Relaxed structures from a DFT study of interstitial Ta in AlN (P63mc)

They can include metastable forms and reference structures, such as a clean host or a free molecule. Learned potentials proposed many of the starting structures, and made any amorphous part.

A periodic cell (Al32N32Ta, charge +2, atomic moments summing to 2 μB), relaxed in r2SCAN:
65
Lattice="7.7677 2.6908 -4.9791 -1.5535 8.0724 -4.9791 7.7677 2.6908 4.9791" pbc="T T T"
N 4.815 9.931 -8.122
N 7.8 9.835 -7.98
Al 6.249 8.952 -7.41
N 7.73 6.254 -5.572
N 3.202 8.981 -5.593
N 4.672 6.238 -5.529
N 9.324 8.922 -5.495
N 6.224 8.953 -5.522
N 10.889 11.632 -5.495
Al 7.709 4.485 -4.951
Al 9.303 7.088 -5.026
Al 7.769 9.838 -4.961
Al 10.883 9.829 -4.959
Al 12.466 12.567 -5.026
Al 4.646 4.448 -4.947
Al 6.208 7.156 -4.947
Al 4.694 9.869 -4.937
Al -0.076 7.099 -4.848
Al 3.184 7.094 -4.846
N 4.654 4.451 -3.053
N 7.77 4.451 -3.053
N 9.314 6.962 -3.142
N 6.212 7.15 -3.054
N 12.365 7.158 -3.052
N 13.937 9.88 -3.052
N 1.54 4.444 -3.036
N 10.89 4.423 -3.001
N 3.12 7.135 -2.997
N 4.661 9.85 -3.038
N 10.847 9.85 -3.028
N 7.782 9.851 -3.034
Al 9.324 8.659 -2.669
Al 11.12 11.766 -2.665
Al -0.059 3.611 -2.473
Al 3.109 3.562 -2.455
Al 6.222 3.597 -2.47
Al 7.735 6.219 -2.47
Al 6.209 8.931 -2.456
Al 9.312 3.561 -2.436
Al 1.57 6.232 -2.428
Al 4.681 6.234 -2.438
Al 10.878 6.208 -2.431
Al 3.128 8.929 -2.428
Al 12.424 8.939 -2.439
Ta 9.309 10.734 -1.553
N 1.45 0.923 -0.608
N 3.112 3.558 -0.575
N 6.185 3.562 -0.586
N 7.747 6.267 -0.586
N 13.956 6.274 -0.594
N 9.33 8.831 -0.609
N 6.214 8.93 -0.576
N 9.297 3.568 -0.519
N 4.657 6.248 -0.548
N 10.864 6.227 -0.543
Al 10.872 4.447 0.02
Al 4.645 4.463 0.029
Al 7.702 4.489 -0.049
Al 9.306 7.095 0.044
Al 6.197 7.15 0.029
Al 3.108 1.848 0.132
N 7.591 4.554 1.831
N 10.868 4.431 1.947
Al 9.062 3.704 2.309
Al 6.137 3.579 2.505

A periodic cell (Al32N32Ta, charge +4, atomic moments summing to 0.7 μB), relaxed in r2SCAN:
65
Lattice="7.7677 2.6908 -4.9791 -1.5535 8.0724 -4.9791 7.7677 2.6908 4.9791" pbc="T T T"
N 4.66 9.904 -8.091
N 7.752 9.876 -8.043
Al 6.177 8.968 -7.542
Al 3.196 9.067 -7.374
N 6.078 8.928 -5.652
N 7.739 6.323 -5.6
N 4.636 6.362 -5.622
N 10.9 11.565 -5.561
N 3.061 9.02 -5.522
N 9.319 9.086 -5.526
Al 7.566 9.741 -5.176
Al 11.077 9.733 -5.169
Al 7.719 4.54 -4.984
Al 4.711 4.616 -4.996
Al -0.033 7.229 -4.962
Al 3.095 7.214 -4.974
Al 6.186 7.188 -5.007
Al 9.285 7.204 -5.024
Al 4.63 9.899 -4.974
Al 12.459 12.589 -4.987
Al 9.316 10.774 -4.03
N 12.439 7.259 -3.163
N 10.779 9.943 -3.16
N 7.84 9.953 -3.167
N 1.547 4.519 -3.054
N 4.649 4.487 -3.122
N 7.747 4.516 -3.095
N 3.122 7.183 -3.076
N 6.236 7.223 -3.119
N 9.279 7.22 -3.144
N 4.677 9.906 -3.085
N 13.96 9.897 -3.15
N 10.869 4.547 -2.903
Al 10.874 6.462 -2.676
Al 4.709 6.281 -2.57
Al 3.102 3.611 -2.519
Al 6.212 3.615 -2.513
Al 9.243 3.579 -2.549
Al 1.558 6.323 -2.511
Al 7.765 6.295 -2.515
Al 3.174 8.955 -2.547
Al 6.223 8.999 -2.517
Al 12.431 9.026 -2.534
Al 9.295 8.891 -2.388
N 4.796 6.227 -0.692
N 10.856 6.66 -0.724
N 9.29 3.497 -0.578
N 3.097 3.607 -0.601
N 6.237 3.579 -0.622
N 7.833 6.283 -0.612
N 13.938 6.3 -0.617
N 6.231 9.001 -0.629
N 9.28 9.056 -0.56
N 1.524 0.954 -0.542
Ta 10.862 4.775 -0.52
Al 4.707 4.471 -0.067
Al 6.269 7.194 -0.053
Al 3.075 1.84 0.043
Al 7.727 4.51 0.018
Al 9.251 7.3 0.048
N 10.86 4.415 1.779
N 7.73 4.532 1.896
Al 6.18 3.633 2.468
Al 7.73 6.325 2.471
Al 9.201 3.689 2.583

A periodic cell (Al32N32Ta, charge +4, atomic moments summing to 0.7 μB), relaxed in r2SCAN:
65
Lattice="7.7677 2.6908 -4.9791 -1.5535 8.0724 -4.9791 7.7677 2.6908 4.9791" pbc="T T T"
N 7.759 9.848 -7.953
N 4.616 9.893 -8.013
Al 3.09 8.965 -7.403
Al 6.156 8.973 -7.443
N 4.662 6.298 -5.551
N 6.174 8.912 -5.566
N 9.35 8.913 -5.552
N 3.109 8.969 -5.509
N 10.911 11.644 -5.51
N 7.802 6.197 -5.349
Al 7.758 9.674 -5.067
Al 4.701 4.538 -4.986
Al -0.009 7.179 -4.883
Al 3.122 7.185 -4.935
Al 6.201 7.151 -4.926
Al 4.664 9.835 -4.917
Al 10.849 9.862 -4.926
Al 12.424 12.582 -4.927
Al 9.315 7.24 -4.784
Al 7.596 4.44 -4.602
N 7.77 9.75 -3.161
N 13.841 9.943 -3.167
N 1.564 4.419 -3.056
N 4.763 4.55 -3.093
N 3.099 7.17 -3.047
N 6.219 7.193 -2.998
N 12.423 7.191 -3.042
N 4.673 9.893 -3.034
N 10.83 9.888 -3.037
N 10.907 4.487 -2.891
N 9.338 7.182 -2.92
N 7.768 4.486 -2.749
Al 3.277 3.692 -2.631
Al 4.657 6.312 -2.468
Al 6.216 9.003 -2.465
Al 12.389 8.997 -2.462
Al 9.366 3.55 -2.375
Al 6.168 3.551 -2.377
Al 1.57 6.253 -2.449
Al 7.755 6.344 -2.373
Al 10.909 6.304 -2.401
Al 3.169 8.943 -2.41
Al 9.314 9.007 -2.417
Ta 1.384 2.456 -1.537
N 3.032 3.524 -0.596
N 4.598 6.254 -0.588
N 6.218 9.057 -0.578
N 6.136 3.553 -0.519
N 10.913 6.314 -0.52
N 13.993 6.296 -0.531
N 9.306 9.027 -0.529
N 9.343 3.544 -0.387
N 7.731 6.345 -0.384
N 1.531 0.988 -0.282
Al 7.682 4.466 -0.187
Al 6.037 7.29 -0.084
Al 10.981 4.537 -0.049
Al 9.4 7.25 -0.039
Al 4.629 4.498 0.053
Al 3.252 1.749 0.251
Al 9.334 3.44 1.589
Al 7.623 6.403 1.639
N 7.78 4.532 1.852
N 10.828 4.535 1.92
Al 6.21 3.602 2.544

A periodic cell (Al32N32Ta, charge +4, atomic moments summing to 0.7 μB), relaxed in r2SCAN:
65
Lattice="7.7677 2.6908 -4.9791 -1.5535 8.0724 -4.9791 7.7677 2.6908 4.9791" pbc="T T T"
Al 6.223 8.839 -8.326
N 4.693 9.911 -8.13
N 7.75 9.896 -8.132
Al 3.142 8.973 -7.461
Ta 6.231 10.689 -6.536
N 4.677 6.354 -5.598
N 3.17 8.97 -5.57
N 7.76 6.362 -5.545
N 9.317 8.973 -5.528
N 10.801 11.625 -5.54
N 6.225 9.079 -5.342
Al 12.34 12.522 -5.158
Al 7.761 4.583 -5.145
Al 3.122 7.192 -4.96
Al 9.35 7.188 -4.968
Al 10.882 9.835 -4.966
Al 6.208 7.207 -4.937
Al 4.558 9.817 -4.695
Al 7.907 9.807 -4.699
Al 6.053 3.681 -3.347
Al 9.463 3.661 -3.34
N 10.993 4.548 -3.19
N 4.525 4.566 -3.206
N 13.988 9.758 -3.184
N 7.762 4.415 -3.13
N 1.515 4.514 -3.072
N 3.071 7.201 -3.07
N 9.32 7.15 -3.082
N 10.896 9.882 -3.081
N 6.218 7.155 -3.024
N 12.43 7.182 -3.041
N 4.661 9.855 -2.831
N 7.804 9.853 -2.838
Al 3.076 3.629 -2.51
Al 7.79 6.239 -2.476
Al 1.545 6.29 -2.45
Al 4.614 6.287 -2.505
Al 10.869 6.274 -2.502
Al 12.436 8.99 -2.503
Al -0.002 3.654 -2.44
Al 3.049 8.939 -2.427
Al 6.232 8.915 -2.403
Al 9.415 8.917 -2.444
N 3.132 3.642 -0.631
N 4.633 6.229 -0.627
N 7.799 6.217 -0.591
N 10.822 6.231 -0.62
N 9.396 8.926 -0.574
N 1.61 0.935 -0.427
N 6.291 3.526 -0.419
N 9.247 3.516 -0.415
N 13.924 6.319 -0.437
N 6.218 8.908 -0.423
Al 7.863 9.82 -0.177
Al 3.26 1.898 -0.114
Al 6.208 6.991 -0.107
Al 12.257 7.277 -0.12
Al 4.678 4.473 0.012
Al 10.836 4.472 0.031
Al 9.313 7.151 0.019
Al 7.776 4.563 0.24
N 10.888 4.498 1.948
N 7.782 4.496 2.122
Al 6.18 3.619 2.565
Al 9.373 3.611 2.573

A periodic cell (Al32N32Ta, charge +3, atomic moments summing to 1.4 μB), relaxed in r2SCAN:
65
Lattice="7.7677 2.6908 -4.9791 -1.5535 8.0724 -4.9791 7.7677 2.6908 4.9791" pbc="T T T"
N 4.717 9.906 -8.032
N 7.727 9.926 -7.739
Al 3.142 8.968 -7.412
Al 6.206 8.897 -7.249
Al 7.764 4.63 -5.834
N 7.764 6.403 -5.648
N 10.775 11.595 -5.581
N 4.699 6.258 -5.525
N 9.325 8.949 -5.47
N 3.1 8.953 -5.525
N 6.186 8.956 -5.386
Al 12.26 12.45 -5.089
Al 10.882 9.835 -4.951
Al 4.686 4.485 -4.917
Al 6.217 7.135 -4.898
Al 9.325 7.142 -4.95
Al 3.139 7.152 -4.949
Al 4.615 9.848 -4.895
Al 7.778 9.812 -4.881
Ta 7.974 2.803 -4.07
N 1.598 4.542 -3.074
N 9.319 7.093 -3.068
N 3.102 7.15 -3.058
N 10.936 9.894 -3.072
N 13.95 9.919 -3.062
N 4.672 4.482 -3.024
N 10.86 4.469 -3.023
N 6.232 7.114 -3.016
N 12.393 7.19 -3.026
N 4.617 9.831 -3.016
N 7.802 9.806 -2.883
N 7.8 4.402 -2.761
Al 0.01 3.773 -2.577
Al 9.49 8.86 -2.581
Al 3.061 8.918 -2.494
Al 6.136 8.895 -2.535
Al 3.118 3.618 -2.433
Al 7.783 6.242 -2.402
Al 1.56 6.303 -2.415
Al 4.651 6.263 -2.445
Al 10.877 6.255 -2.442
Al 12.449 8.971 -2.437
Al 6.132 3.637 -2.278
Al 9.443 3.654 -2.139
Al 7.911 9.779 -0.851
N 1.567 0.896 -0.701
N 9.454 8.901 -0.681
N 14.019 6.23 -0.576
N 4.671 6.285 -0.555
N 6.2 9.019 -0.589
N 3.101 3.57 -0.547
N 7.777 6.303 -0.483
N 10.916 6.261 -0.549
N 6.18 3.585 -0.414
N 9.32 3.597 -0.262
Al 3.098 1.785 0.047
Al 6.205 7.203 0.036
Al 9.374 7.179 0.024
Al 4.61 4.507 0.071
Al 7.719 4.524 0.101
Al 10.915 4.523 0.099
N 10.958 4.526 1.954
N 7.737 4.535 2.102
Al 9.406 3.626 2.304
Al 6.112 3.536 2.454

A periodic cell (Al32N32Ta, charge +5), relaxed in HSE06:
65
Lattice="7.7677 2.6908 -4.9791 -1.5535 8.0724 -4.9791 7.7677 2.6908 4.9791" pbc="T T T"
N 4.592 9.856 -8.041
N 7.709 9.826 -7.859
Al 6.051 8.855 -7.561
Al 3.21 9.042 -7.156
Al 7.628 9.779 -5.834
N 6.096 8.902 -5.657
N 9.323 9.047 -5.573
N 10.802 11.606 -5.574
N 4.647 6.277 -5.52
N 7.767 6.296 -5.549
N 3.096 8.977 -5.309
Al 6.22 7.174 -4.974
Al 9.295 7.203 -4.952
Al 12.383 12.551 -4.952
Al 7.673 4.53 -4.913
Al 3.144 7.145 -4.865
Al -0.065 7.152 -4.861
Al 4.72 9.894 -4.897
Ta 9.311 10.756 -3.961
N 4.647 4.4 -3.089
N 6.272 7.215 -3.089
N 9.288 7.225 -3.061
N 12.453 7.219 -3.104
N 13.947 9.808 -3.105
N 1.558 4.393 -3.027
N 7.702 4.513 -3.04
N 4.735 9.892 -3.028
N 10.872 4.541 -2.881
N 3.165 7.132 -2.889
N 7.87 9.93 -2.928
N 10.759 9.922 -2.929
Al 9.231 3.632 -2.632
Al 1.561 6.171 -2.637
Al 4.843 6.163 -2.586
Al 10.883 6.46 -2.58
Al 3.195 9.003 -2.637
Al -0.037 3.57 -2.453
Al 12.424 8.961 -2.458
Al 3.116 3.555 -2.436
Al 6.204 3.565 -2.448
Al 7.774 6.284 -2.448
Al 6.238 8.963 -2.435
Al 9.303 8.826 -2.174
Al 10.873 4.633 -0.848
Al 3.257 7.081 -0.846
N 4.786 6.196 -0.696
N 10.865 6.4 -0.677
N 9.394 3.536 -0.577
N 6.258 3.558 -0.56
N 7.807 6.24 -0.56
N 13.958 6.257 -0.57
N 3.102 3.593 -0.526
N 6.198 8.956 -0.526
N 1.525 0.904 -0.337
N 9.301 8.96 -0.328
Al 4.708 4.469 -0.005
Al 6.243 7.127 -0.005
Al 12.424 7.157 0.005
Al 3.087 1.847 0.118
Al 7.784 4.465 0.062
Al 9.318 7.096 0.083
N 10.861 4.349 2.048
N 7.768 4.474 1.961
Al 6.202 3.613 2.526
Al 9.172 3.666 2.794

A periodic cell (Al32N32Ta, charge +4, net moment 1 μB), relaxed in HSE06:
65
Lattice="7.7677 2.6908 -4.9791 -1.5535 8.0724 -4.9791 7.7677 2.6908 4.9791" pbc="T T T"
N 4.805 9.905 -8.144
N 7.776 9.856 -8.094
Al 6.297 8.913 -7.47
N 7.795 6.247 -5.635
N 6.252 8.909 -5.58
N 9.327 8.903 -5.629
N 3.115 9.021 -5.616
N 4.663 6.255 -5.541
N 10.871 11.629 -5.34
Al 10.873 9.715 -5.075
Al 12.553 12.572 -5.115
Al 7.791 4.488 -5.048
Al 6.25 7.115 -4.996
Al 9.309 7.134 -5.018
Al 3.112 7.151 -4.997
Al 7.796 9.812 -5
Al 4.804 9.733 -4.839
N 1.443 4.523 -3.161
N 7.87 4.517 -3.158
N 4.653 4.369 -3.053
N 6.232 7.117 -3.11
N 9.343 7.13 -3.132
N 3.123 7.155 -3.078
N 10.888 9.68 -3.136
N 7.789 9.828 -3.112
N 13.942 9.841 -3.102
N 10.897 4.439 -2.992
N 12.436 7.136 -3.036
N 4.681 9.81 -2.991
Ta 10.874 11.648 -3.049
Al 2.931 3.664 -2.694
Al 6.376 3.666 -2.702
Al 9.315 3.534 -2.494
Al 4.686 6.241 -2.527
Al 1.537 6.281 -2.538
Al 7.795 6.269 -2.521
Al 10.866 6.267 -2.484
Al 6.273 8.89 -2.499
Al 9.3 8.893 -2.503
Al 3.126 8.915 -2.44
Al 12.463 8.914 -2.436
Al 4.662 2.675 -1.321
N 1.537 0.85 -0.625
N 3.181 3.499 -0.641
N 6.144 3.493 -0.645
N 9.262 3.524 -0.624
N 7.751 6.226 -0.629
N 4.688 6.26 -0.636
N 10.847 6.284 -0.593
N 13.987 6.28 -0.586
N 6.262 8.918 -0.627
N 9.339 8.97 -0.625
Al 10.743 4.505 -0.139
Al 9.268 7.182 -0.068
Al 7.751 4.454 -0.029
Al 12.414 7.144 -0.028
Al 6.231 7.154 -0.019
Al 7.781 9.825 -0.024
Al 2.981 1.668 0.14
Al 4.675 4.611 0.129
N 10.719 4.522 1.806
N 7.722 4.446 1.854
Al 7.723 6.247 2.438
Al 9.235 3.524 2.467
Al 6.216 3.56 2.502

A periodic cell (Al32N32Ta, charge +3, net moment 2 μB), relaxed in HSE06:
65
Lattice="7.7677 2.6908 -4.9791 -1.5535 8.0724 -4.9791 7.7677 2.6908 4.9791" pbc="T T T"
N 7.757 9.842 -7.952
N 4.617 9.886 -8.016
Al 3.08 8.97 -7.405
Al 6.16 8.967 -7.446
N 6.17 8.911 -5.564
N 9.353 8.915 -5.552
N 4.666 6.304 -5.547
N 3.096 8.972 -5.511
N 10.909 11.646 -5.513
N 7.813 6.217 -5.258
Al 7.759 9.678 -5.07
Al 4.709 4.537 -4.985
Al 6.212 7.148 -4.907
Al -0.016 7.216 -4.893
Al 3.118 7.191 -4.934
Al 4.651 9.835 -4.922
Al 10.852 9.864 -4.927
Al 12.426 12.582 -4.931
Al 9.33 7.246 -4.759
Al 7.647 4.42 -4.628
N 7.772 9.741 -3.161
N 13.848 9.935 -3.171
N 1.565 4.427 -3.071
N 4.763 4.55 -3.092
N 3.096 7.168 -3.043
N 6.211 7.196 -2.982
N 12.436 7.193 -3.035
N 4.667 9.885 -3.036
N 10.834 9.888 -3.035
N 10.909 4.488 -2.903
N 9.349 7.188 -2.896
N 7.77 4.476 -2.751
Al 3.279 3.697 -2.6
Al 1.562 6.249 -2.454
Al 4.654 6.31 -2.462
Al 6.21 9.002 -2.462
Al 12.395 8.994 -2.461
Al 9.371 3.549 -2.39
Al 6.175 3.55 -2.388
Al 7.757 6.332 -2.394
Al 10.922 6.297 -2.405
Al 3.158 8.947 -2.418
Al 9.318 9.008 -2.407
Ta 1.352 2.58 -1.587
N 3.05 3.546 -0.565
N 4.599 6.251 -0.583
N 6.216 9.053 -0.579
N 6.131 3.548 -0.532
N 10.92 6.314 -0.525
N 13.998 6.295 -0.534
N 9.303 9.03 -0.523
N 9.353 3.537 -0.388
N 7.731 6.339 -0.392
N 1.521 0.984 -0.278
Al 7.685 4.447 -0.185
Al 6.043 7.287 -0.094
Al 10.976 4.538 -0.034
Al 9.4 7.248 -0.044
Al 4.624 4.485 0.058
Al 3.188 1.744 0.212
Al 9.324 3.438 1.632
Al 7.621 6.366 1.637
N 7.761 4.488 1.797
N 10.829 4.535 1.921
Al 6.224 3.597 2.537

A periodic cell (Al32N32Ta, charge +2, net moment 3 μB), relaxed in HSE06:
65
Lattice="7.7677 2.6908 -4.9791 -1.5535 8.0724 -4.9791 7.7677 2.6908 4.9791" pbc="T T T"
N 4.7 9.9 -8.065
N 7.732 9.926 -7.687
Al 3.14 8.975 -7.448
Al 6.202 8.93 -7.295
N 7.754 6.399 -5.701
N 4.688 6.255 -5.566
N 3.086 8.946 -5.56
N 10.771 11.593 -5.623
N 9.336 8.934 -5.497
N 6.164 8.948 -5.421
Al 12.253 12.452 -5.116
Al 4.684 4.479 -4.959
Al 3.126 7.148 -4.991
Al 9.316 7.132 -4.992
Al 7.77 9.808 -4.969
Al 10.879 9.835 -4.989
Al 6.209 7.133 -4.944
Al 4.599 9.842 -4.938
Ta 7.965 2.799 -4.175
N 1.597 4.54 -3.113
N 4.674 4.478 -3.062
N 10.843 4.465 -3.057
N 3.097 7.144 -3.098
N 6.224 7.113 -3.062
N 9.308 7.091 -3.11
N 12.377 7.194 -3.068
N 4.598 9.828 -3.066
N 10.927 9.896 -3.111
N 13.938 9.932 -3.1
N 7.792 9.799 -2.944
N 7.799 4.41 -2.714
Al 6.124 8.897 -2.587
Al 9.473 8.861 -2.637
Al 3.117 3.614 -2.473
Al 4.649 6.259 -2.487
Al 10.863 6.251 -2.484
Al 3.046 8.915 -2.536
Al 12.442 8.976 -2.479
Al 7.772 6.232 -2.44
Al 1.544 6.305 -2.45
Al 6.154 3.625 -2.326
Al 9.408 3.639 -2.163
Al -0.001 1.928 -0.907
Al 7.898 9.796 -0.902
N 1.596 0.92 -0.798
N 9.441 8.903 -0.733
N 6.18 9.011 -0.654
N 3.096 3.568 -0.586
N 13.994 6.229 -0.637
N 4.667 6.283 -0.595
N 10.905 6.265 -0.591
N 7.766 6.323 -0.512
N 6.158 3.574 -0.449
N 9.321 3.603 -0.261
Al 3.08 1.776 0.006
Al 4.601 4.504 0.029
Al 7.705 4.526 0.018
Al 6.196 7.218 -0.005
Al 9.364 7.185 -0.016
Al 10.915 4.526 0.055
N 10.964 4.531 1.904
N 7.717 4.539 2.041
Al 9.397 3.627 2.223
Al 7.766 6.464 2.347
Al 6.101 3.534 2.404

A periodic cell (Al32N32Ta, charge +1), relaxed in HSE06:
65
Lattice="7.7677 2.6908 -4.9791 -1.5535 8.0724 -4.9791 7.7677 2.6908 4.9791" pbc="T T T"
N 4.651 9.873 -8.032
N 7.754 9.904 -7.68
Al 3.122 8.967 -7.447
Al 6.205 8.927 -7.331
Al 7.782 4.612 -5.77
N 7.758 6.406 -5.696
N 4.686 6.257 -5.567
N 3.085 8.942 -5.556
N 10.78 11.592 -5.623
N 9.342 8.936 -5.496
N 6.167 8.947 -5.448
Al 12.264 12.46 -5.099
Al 4.682 4.473 -4.971
Al 6.209 7.143 -4.95
Al 9.32 7.14 -4.987
Al 3.129 7.15 -4.987
Al 4.608 9.843 -4.954
Al 7.768 9.821 -4.988
Al 10.881 9.837 -4.983
Ta 7.929 2.79 -4.126
N 1.592 4.531 -3.107
N 4.665 4.482 -3.073
N 10.872 4.481 -3.07
N 3.105 7.147 -3.096
N 6.224 7.119 -3.068
N 9.309 7.104 -3.105
N 12.38 7.195 -3.073
N 4.615 9.833 -3.079
N 10.912 9.882 -3.104
N 13.939 9.912 -3.103
N 7.785 9.809 -2.971
N 7.79 4.437 -2.683
Al 6.146 8.909 -2.574
Al 9.433 8.882 -2.62
Al 3.115 3.605 -2.479
Al 4.655 6.259 -2.49
Al 10.865 6.259 -2.485
Al 3.066 8.924 -2.534
Al 12.437 8.974 -2.48
Al 6.152 3.62 -2.354
Al 7.773 6.245 -2.428
Al 1.553 6.299 -2.44
Al 9.418 3.641 -2.245
N 1.624 0.937 -0.825
Al 7.899 9.817 -0.762
N 13.964 6.229 -0.656
N 9.443 8.901 -0.719
N 6.17 8.988 -0.662
N 3.098 3.572 -0.589
N 4.665 6.277 -0.597
N 10.894 6.268 -0.594
N 6.155 3.573 -0.468
N 7.764 6.327 -0.506
N 9.33 3.603 -0.329
Al 3.082 1.778 0
Al 4.609 4.499 0.025
Al 7.718 4.514 -0.01
Al 10.907 4.517 0.038
Al 6.191 7.217 -0.006
Al 9.358 7.181 -0.008
N 10.949 4.527 1.888
N 7.722 4.529 2.017
Al 9.389 3.623 2.255
Al 6.119 3.545 2.409
Al 7.764 6.428 2.356

A periodic cell (Al32N32Ta, net moment 1 μB), relaxed in HSE06:
65
Lattice="7.7677 2.6908 -4.9791 -1.5535 8.0724 -4.9791 7.7677 2.6908 4.9791" pbc="T T T"
N 4.69 9.909 -8.053
N 7.709 9.905 -8.009
Al 6.185 8.978 -7.423
Al 3.084 7.349 -5.741
N 3.084 9.166 -5.676
N 4.758 6.223 -5.634
N 7.755 6.27 -5.516
N 6.179 8.971 -5.533
N 9.209 8.954 -5.414
Al 10.838 9.894 -5.384
N 10.849 11.779 -5.439
Al 7.805 4.484 -4.951
Al 4.637 9.869 -4.957
Al -0.007 7.182 -4.932
Al 6.19 7.178 -4.939
Al 9.289 7.166 -4.928
Al 7.695 9.902 -4.917
Al 12.461 12.555 -4.94
Ta 3.095 5.662 -4.065
N 1.439 4.501 -3.055
N 4.747 4.481 -3.058
N 7.78 4.487 -3.067
N 12.428 7.14 -3.051
N 4.637 9.856 -3.064
N 10.868 4.517 -3.04
N 6.235 7.213 -3.043
N 9.306 7.154 -3.045
N 7.703 9.914 -3.045
N 13.982 9.889 -3.046
N 10.847 9.911 -2.77
Al 10.851 11.803 -2.606
Al 9.318 3.611 -2.458
Al 7.745 6.264 -2.501
Al 12.462 8.942 -2.548
Al 9.229 8.955 -2.547
Al -0.034 3.592 -2.431
Al 3.082 3.625 -2.44
Al 6.244 3.6 -2.443
Al 10.864 6.307 -2.445
N 3.08 7.219 -2.379
Al 3.088 9.035 -2.406
Al 6.19 8.985 -2.445
Al 1.41 6.324 -2.33
Al 4.76 6.326 -2.333
N 9.189 8.918 -0.65
N 1.579 0.904 -0.551
N 3.08 3.632 -0.558
N 9.31 3.614 -0.563
N 7.657 6.209 -0.618
N 14.096 6.221 -0.626
N 6.204 8.955 -0.554
N 6.217 3.581 -0.548
N 10.859 6.374 -0.523
N 4.694 6.251 -0.438
Al 9.107 7.109 -0.069
Al 12.626 7.1 -0.071
Al 3.101 1.834 0.031
Al 4.658 4.459 0.04
Al 7.743 4.467 0.036
Al 10.827 4.557 0.046
Al 6.204 7.187 0.065
N 7.755 4.503 1.923
N 10.805 4.552 1.912
Al 6.235 3.57 2.473
Al 9.304 3.617 2.534

A periodic cell (Al32N32Ta, charge -1), relaxed in HSE06:
65
Lattice="7.7677 2.6908 -4.9791 -1.5535 8.0724 -4.9791 7.7677 2.6908 4.9791" pbc="T T T"
N 4.629 9.881 -8.079
N 7.705 9.929 -8.038
Al 6.194 8.994 -7.465
Al 3.175 8.92 -7.387
N 7.683 6.267 -5.656
N 9.292 9.085 -5.665
N 6.211 8.977 -5.572
N 10.721 11.804 -5.592
N 4.656 6.286 -5.531
N 3.183 8.939 -5.544
Al 9.201 7.266 -5.275
Al 7.75 4.533 -4.96
Al 3.091 7.16 -4.984
Al 6.209 7.195 -4.976
Al 4.686 9.891 -4.971
Al 7.737 9.857 -4.966
Al 10.837 9.903 -5.031
Al 12.393 12.602 -4.984
Al -0.053 7.187 -4.935
Al 4.678 4.542 -4.849
N 9.03 7.373 -3.414
Ta 10.85 6.564 -3.194
N 7.792 4.54 -3.079
N 3.093 7.175 -3.114
N 6.22 7.209 -3.091
N 4.677 9.876 -3.083
N 7.755 9.886 -3.065
N 10.85 9.895 -3.137
N 13.906 9.923 -3.07
N 1.449 4.546 -3.009
N 4.74 4.572 -2.924
Al 3.085 3.597 -2.658
Al 1.502 6.344 -2.553
Al 3.112 8.967 -2.625
Al 6.278 3.602 -2.524
Al 9.348 3.673 -2.487
Al 7.811 6.322 -2.474
Al 4.672 6.375 -2.529
Al 12.362 8.918 -2.48
Al 6.219 8.977 -2.489
Al 9.335 8.951 -2.466
Al 11.289 5.494 -1.297
N 6.284 3.56 -0.673
N 4.625 6.439 -0.687
N 3.094 3.632 -0.625
N 7.723 6.305 -0.556
N 6.166 9.003 -0.589
N 9.275 8.983 -0.551
N 1.464 0.88 -0.537
N 9.325 3.604 -0.526
N 13.964 6.326 -0.531
Al 4.749 4.597 -0.331
Al 3.096 1.748 -0.197
Al 7.741 4.502 0.03
Al 9.363 7.127 -0.044
Al 6.17 7.217 0.025
N 10.916 6.08 0.369
Al 10.749 4.194 0.511
N 4.94 4.707 1.489
N 3.122 1.647 1.684
N 7.734 4.468 1.914
N 10.836 4.326 2.297
Al 7.674 6.279 2.431
Al 6.044 3.612 2.504
Al 9.178 3.529 2.613

A periodic cell (Al32N32Ta, charge +3), relaxed in HSE06:
65
Lattice="7.7677 2.6908 -4.9791 -1.5535 8.0724 -4.9791 7.7677 2.6908 4.9791" pbc="T T T"
Ta 6.608 10.553 -9.049
N 4.722 9.855 -8.109
N 7.721 9.911 -7.68
Al 3.122 8.969 -7.46
Al 6.127 8.82 -7.21
N 4.699 6.276 -5.566
N 7.756 6.436 -5.62
N 3.104 8.974 -5.566
N 10.747 11.616 -5.62
N 9.328 8.982 -5.488
N 6.176 8.988 -5.382
Al 7.76 4.726 -5.132
Al 12.231 12.469 -5.133
Al 4.673 4.494 -4.96
Al 3.133 7.166 -4.992
Al 9.354 7.185 -4.987
Al 10.897 9.858 -4.987
Al 6.191 7.176 -4.914
Al 4.604 9.911 -4.923
Al 7.778 9.877 -4.926
N 1.571 4.528 -3.091
N 4.68 4.49 -3.076
N 7.823 4.462 -3.129
N 10.871 4.497 -3.08
N 9.348 7.117 -3.113
N 3.092 7.164 -3.091
N 12.446 7.182 -3.067
N 10.953 9.898 -3.113
N 13.984 9.889 -3.08
N 6.218 7.141 -3.05
N 4.613 9.888 -3.035
N 7.802 9.864 -2.91
Al 6.123 8.927 -2.583
Al 9.502 8.882 -2.637
Al 3.127 3.626 -2.477
Al 6.195 3.615 -2.454
Al 0.013 3.663 -2.531
Al 4.652 6.267 -2.477
Al 7.79 6.291 -2.481
Al 10.915 6.282 -2.484
Al 3.063 8.946 -2.531
Al 12.46 8.958 -2.485
Al 1.589 6.275 -2.42
Al 9.422 3.763 -2.23
Al 7.928 9.791 -0.948
N 9.468 8.901 -0.742
N 1.506 0.948 -0.637
N 3.118 3.597 -0.59
N 6.218 3.602 -0.578
N 4.672 6.289 -0.59
N 7.776 6.304 -0.587
N 10.91 6.271 -0.586
N 6.162 9.01 -0.636
N 14.053 6.254 -0.53
N 9.301 3.637 -0.403
Al 3.103 1.814 0
Al 4.658 4.503 0.009
Al 6.209 7.194 0
Al 9.357 7.183 -0.013
Al 7.715 4.537 0.055
Al 10.878 4.53 0.066
N 7.739 4.541 1.944
N 10.922 4.524 1.93
Al 9.327 3.713 2.396
Al 6.212 3.606 2.512
